Relaxed structures: MgY3Ag4

In MgY3Ag4, one Ag atom in 16 was replaced by Cu or In. All runs used one cell of 32 atoms, in which the atoms and the lattice relaxed.

Cu substituting for Ag in MgY3Ag4 (P4/mmm), 1 in 16, relaxed in r2SCAN:
32
Lattice="0 9.9817 0 -10.0387 0 0 5.0194 4.9909 7.1482" pbc="T T T"
Y 0 0.029 0.027
Y 0 4.962 0.027
Y -7.572 2.495 0.054
Y -2.466 2.495 0.054
Cu 0 2.495 1.734
Ag -5.019 7.486 1.816
Ag -5.019 2.495 1.852
Ag -7.511 5.013 1.852
Ag -2.528 5.013 1.852
Ag 0 7.486 1.873
Ag -7.511 9.959 1.852
Ag -2.528 9.959 1.852
Y 0 4.895 3.526
Y 0 10.078 3.526
Mg -2.491 2.495 3.56
Mg 2.491 2.495 3.56
Y -5.019 4.992 3.585
Mg -2.495 7.486 3.588
Mg 2.495 7.486 3.588
Y -5.019 9.981 3.585
Ag -2.501 5.005 5.301
Ag 2.501 5.005 5.301
Ag -5.019 7.486 5.316
Ag 0 7.486 5.256
Ag -2.501 9.968 5.301
Ag 2.501 9.968 5.301
Ag -5.019 12.477 5.318
Ag 0 12.477 5.364
Y 0 5.022 7.131
Y 0 9.951 7.131
Y -2.52 12.477 7.145
Y 2.52 12.477 7.145

Cu substituting for Ag in MgY3Ag4 (P4/mmm), 1 in 16, relaxed in PBEsol:
32
Lattice="0 9.8895 0 -9.9397 0 0 4.9699 4.9448 7.0503" pbc="T T T"
Y 0 0.027 0.027
Y -7.493 2.472 0.049
Y -2.447 2.472 0.049
Y 0 4.918 0.027
Cu 0 2.472 1.703
Ag -4.97 2.472 1.831
Ag -7.436 4.966 1.825
Ag -2.504 4.966 1.825
Ag -4.97 7.417 1.787
Ag -7.436 9.868 1.825
Ag -2.504 9.868 1.825
Ag 0 7.417 1.852
Mg -2.467 2.472 3.512
Mg 2.467 2.472 3.512
Y -4.97 4.948 3.536
Y 0 4.852 3.479
Mg -2.475 7.417 3.537
Mg 2.475 7.417 3.537
Y -4.97 9.887 3.536
Y 0 9.983 3.479
Ag -2.476 4.957 5.23
Ag 2.476 4.957 5.23
Ag -4.97 7.417 5.248
Ag 0 7.417 5.18
Ag -2.476 9.877 5.23
Ag 2.476 9.877 5.23
Ag -4.97 12.362 5.243
Ag 0 12.362 5.298
Y 0 4.976 7.033
Y 0 9.858 7.033
Y -2.497 12.362 7.048
Y 2.497 12.362 7.048

In substituting for Ag in MgY3Ag4 (P4/mmm), 1 in 16, relaxed in r2SCAN:
32
Lattice="0 10.1099 0 -10.0661 0 0 5.033 5.0549 7.1542" pbc="T T T"
Y -5.033 5.081 0.005
Y -7.532 7.582 0.013
Y -2.534 7.582 0.013
Y -5.033 10.084 0.005
Ag -5.033 2.527 1.814
Ag -7.563 5.008 1.83
Ag -2.503 5.008 1.83
Ag 0 7.582 1.787
Ag -7.563 10.157 1.83
Ag -2.503 10.157 1.83
In 0 2.527 1.938
Ag -5.033 7.582 1.884
Y -5.033 5.046 3.564
Y 0 5.139 3.607
Mg -7.545 7.582 3.573
Mg -2.521 7.582 3.573
Y 0 10.025 3.607
Y -5.033 10.119 3.564
Mg -7.495 12.637 3.631
Mg -2.571 12.637 3.631
Ag 0 12.637 5.219
Ag -2.524 5.033 5.318
Ag 2.524 5.033 5.318
Ag -5.033 7.582 5.271
Ag -2.524 10.132 5.318
Ag 2.524 10.132 5.318
Ag -5.033 12.637 5.331
Ag 0 7.582 5.369
Y -2.502 7.582 7.108
Y 2.502 7.582 7.108
Y -5.033 10.132 7.131
Y -5.033 15.143 7.131

In substituting for Ag in MgY3Ag4 (P4/mmm), 1 in 16, relaxed in PBEsol:
32
Lattice="0 10.0148 0 -9.9669 0 0 4.9834 5.0074 7.0552" pbc="T T T"
Y -4.983 5.035 0.007
Y -7.453 7.511 0.014
Y -2.514 7.511 0.014
Y -4.983 9.987 0.007
Ag -4.983 2.504 1.782
Ag -7.495 4.957 1.806
Ag -2.472 4.957 1.806
Ag 0 7.511 1.753
Ag -7.495 10.066 1.806
Ag -2.472 10.066 1.806
In 0 2.504 1.91
Ag -4.983 7.511 1.862
Y -4.983 4.995 3.512
Mg -7.473 7.511 3.522
Mg -2.494 7.511 3.522
Y -4.983 10.027 3.512
Y 0 5.093 3.558
Y 0 9.929 3.558
Mg -7.413 12.518 3.581
Mg -2.554 12.518 3.581
Ag 0 12.518 5.14
Ag -2.499 4.985 5.244
Ag 2.499 4.985 5.244
Ag -4.983 7.511 5.2
Ag -2.499 10.037 5.244
Ag 2.499 10.037 5.244
Ag 0 7.511 5.304
Ag -4.983 12.518 5.263
Y -2.481 7.511 7.013
Y 2.481 7.511 7.013
Y -4.983 10.036 7.029
Y -4.983 15.001 7.029
